Relaxed structures: LaNi2Al5

Films of LaNi2Al5 with (010) faces were cut to different thicknesses. Each has the bulk's composition, and bare surfaces. The in-plane lattice was held at the bulk's, and all atoms relaxed.

The (010) surface of LaNi2Al5 (Immm), 7.0 Å film, relaxed in r2SCAN:
16
Lattice="9.662 0 0 0 4.0124 0 0 0 19.1494" pbc="T T F"
Al 1.585 2.006 6.615
Al 8.077 2.006 6.615
Al 0 0 7.674
Ni 2.293 0 7.784
Ni 7.369 0 7.784
La 4.831 2.006 7.808
Al 1.527 2.006 9.211
Al 8.135 2.006 9.211
Al 3.304 0 9.938
Al 6.358 0 9.938
La 0 0 11.342
Ni 2.538 2.006 11.365
Ni 7.124 2.006 11.365
Al 4.831 2.006 11.476
Al 3.246 0 12.535
Al 6.416 0 12.535

The (010) surface of LaNi2Al5 (Immm), 7.0 Å film, relaxed in PBEsol:
16
Lattice="9.6092 0 0 0 3.9922 0 0 0 19.1494" pbc="T T F"
Al 1.609 1.996 6.599
Al 8 1.996 6.599
Al 0 0 7.666
Ni 2.301 0 7.787
Ni 7.308 0 7.787
La 4.805 1.996 7.851
Al 1.511 1.996 9.204
Al 8.099 1.996 9.204
Al 3.294 0 9.945
Al 6.315 0 9.945
La 0 0 11.299
Ni 2.504 1.996 11.363
Ni 7.105 1.996 11.363
Al 4.805 1.996 11.483
Al 3.196 0 12.55
Al 6.413 0 12.55

The (010) surface of LaNi2Al5 (Immm), 10.5 Å film, relaxed in r2SCAN:
24
Lattice="9.662 0 0 0 4.0124 0 0 0 22.6454" pbc="T T F"
Al 1.564 2.006 6.579
Al 8.098 2.006 6.579
Al 0 0 7.63
Ni 2.29 0 7.792
Ni 7.372 0 7.792
La 4.831 2.006 7.876
Al 1.514 2.006 9.179
Al 8.148 2.006 9.179
Al 3.268 0 9.989
Al 6.394 0 9.989
La 0 0 11.323
Ni 2.571 2.006 11.323
Al 4.831 2.006 11.323
Ni 7.091 2.006 11.323
Al 3.268 0 12.656
Al 6.394 0 12.656
Al 1.514 2.006 13.466
Al 8.148 2.006 13.466
La 4.831 2.006 14.77
Ni 2.29 0 14.854
Ni 7.372 0 14.854
Al 0 0 15.016
Al 1.564 2.006 16.066
Al 8.098 2.006 16.066

The (010) surface of LaNi2Al5 (Immm), 10.5 Å film, relaxed in PBEsol:
24
Lattice="9.6092 0 0 0 3.9922 0 0 0 22.6454" pbc="T T F"
Al 1.59 1.996 6.575
Al 8.019 1.996 6.575
Al 0 0 7.633
Ni 2.298 0 7.793
Ni 7.311 0 7.793
La 4.805 1.996 7.913
Al 1.49 1.996 9.185
Al 8.119 1.996 9.185
Al 3.254 0 9.988
Al 6.355 0 9.988
La 0 0 11.323
Ni 2.543 1.996 11.323
Al 4.805 1.996 11.323
Ni 7.066 1.996 11.323
Al 3.254 0 12.657
Al 6.355 0 12.657
Al 1.49 1.996 13.461
Al 8.119 1.996 13.461
La 4.805 1.996 14.732
Ni 2.298 0 14.852
Ni 7.311 0 14.852
Al 0 0 15.013
Al 1.59 1.996 16.071
Al 8.019 1.996 16.071

The (010) surface of LaNi2Al5 (Immm), 14.0 Å film, relaxed in r2SCAN:
32
Lattice="9.662 0 0 0 4.0124 0 0 0 26.1414" pbc="T T F"
Al 1.563 2.006 6.575
Al 8.099 2.006 6.575
Al 0 0 7.645
Ni 2.294 0 7.783
Ni 7.368 0 7.783
La 4.831 2.006 7.837
Al 1.498 2.006 9.183
Al 8.164 2.006 9.183
Al 3.248 0 9.973
Al 6.414 0 9.973
Ni 2.567 2.006 11.326
Al 4.831 2.006 11.282
Ni 7.095 2.006 11.326
La 0 0 11.416
Al 3.274 0 12.63
Al 6.388 0 12.63
Al 1.557 2.006 13.511
Al 8.105 2.006 13.511
La 4.831 2.006 14.725
Ni 2.264 0 14.815
Ni 7.398 0 14.815
Al 0 0 14.859
Al 1.583 2.006 16.169
Al 8.079 2.006 16.169
Al 3.333 0 16.959
Al 6.329 0 16.959
La 0 0 18.304
Ni 2.537 2.006 18.358
Ni 7.125 2.006 18.358
Al 4.831 2.006 18.496
Al 3.268 0 19.566
Al 6.394 0 19.566

The (010) surface of LaNi2Al5 (Immm), 14.0 Å film, relaxed in PBEsol:
32
Lattice="9.6092 0 0 0 3.9922 0 0 0 26.1414" pbc="T T F"
Al 1.584 1.996 6.571
Al 8.025 1.996 6.571
Al 0 0 7.661
Ni 2.304 0 7.784
Ni 7.305 0 7.784
La 4.805 1.996 7.878
Al 1.473 1.996 9.194
Al 8.136 1.996 9.194
Al 3.233 0 9.977
Al 6.376 0 9.977
Ni 2.541 1.996 11.329
Al 4.805 1.996 11.285
Ni 7.068 1.996 11.329
La 0 0 11.434
Al 3.269 0 12.639
Al 6.341 0 12.639
Al 1.536 1.996 13.502
Al 8.073 1.996 13.502
La 4.805 1.996 14.707
Ni 2.264 0 14.812
Ni 7.346 0 14.812
Al 0 0 14.856
Al 1.572 1.996 16.164
Al 8.038 1.996 16.164
Al 3.332 0 16.947
Al 6.277 0 16.947
La 0 0 18.263
Ni 2.501 1.996 18.357
Ni 7.108 1.996 18.357
Al 4.805 1.996 18.48
Al 3.22 0 19.57
Al 6.389 0 19.57

The (010) surface of LaNi2Al5 (Immm), 17.5 Å film, relaxed in r2SCAN:
40
Lattice="9.662 0 0 0 4.0124 0 0 0 29.6374" pbc="T T F"
Al 1.551 2.006 6.563
Al 8.111 2.006 6.563
Al 0 0 7.627
Ni 2.295 0 7.78
Ni 7.367 0 7.78
La 4.831 2.006 7.833
Al 1.508 2.006 9.171
Al 8.154 2.006 9.171
Al 3.261 0 9.972
Al 6.401 0 9.972
Ni 2.564 2.006 11.317
Al 4.831 2.006 11.289
Ni 7.098 2.006 11.317
La 0 0 11.383
Al 3.286 0 12.634
Al 6.376 0 12.634
Al 1.566 2.006 13.494
Al 8.096 2.006 13.494
Al 0 0 14.819
Ni 2.267 0 14.819
Ni 7.395 0 14.819
La 4.831 2.006 14.819
Al 1.566 2.006 16.143
Al 8.096 2.006 16.143
Al 3.286 0 17.003
Al 6.376 0 17.003
La 0 0 18.254
Ni 2.564 2.006 18.321
Al 4.831 2.006 18.349
Ni 7.098 2.006 18.321
Al 3.261 0 19.666
Al 6.401 0 19.666
Al 1.508 2.006 20.467
Al 8.154 2.006 20.467
La 4.831 2.006 21.805
Ni 2.295 0 21.857
Ni 7.367 0 21.857
Al 0 0 22.011
Al 1.551 2.006 23.074
Al 8.111 2.006 23.074

The (010) surface of LaNi2Al5 (Immm), 17.5 Å film, relaxed in PBEsol:
40
Lattice="9.6092 0 0 0 3.9922 0 0 0 29.6374" pbc="T T F"
Al 1.574 1.996 6.569
Al 8.035 1.996 6.569
Al 0 0 7.655
Ni 2.305 0 7.789
Ni 7.304 0 7.789
La 4.805 1.996 7.882
Al 1.479 1.996 9.188
Al 8.131 1.996 9.188
Al 3.244 0 9.983
Al 6.365 0 9.983
Ni 2.538 1.996 11.323
Al 4.805 1.996 11.298
Ni 7.071 1.996 11.323
La 0 0 11.408
Al 3.279 0 12.65
Al 6.33 0 12.65
Al 1.545 1.996 13.491
Al 8.064 1.996 13.491
Al 0 0 14.819
Ni 2.265 0 14.819
Ni 7.344 0 14.819
La 4.805 1.996 14.819
Al 1.545 1.996 16.146
Al 8.064 1.996 16.146
Al 3.279 0 16.988
Al 6.33 0 16.988
La 0 0 18.23
Ni 2.538 1.996 18.314
Al 4.805 1.996 18.339
Ni 7.071 1.996 18.314
Al 3.244 0 19.654
Al 6.365 0 19.654
Al 1.479 1.996 20.449
Al 8.131 1.996 20.449
Ni 2.305 0 21.849
Ni 7.304 0 21.849
La 4.805 1.996 21.755
Al 0 0 21.983
Al 1.574 1.996 23.069
Al 8.035 1.996 23.069
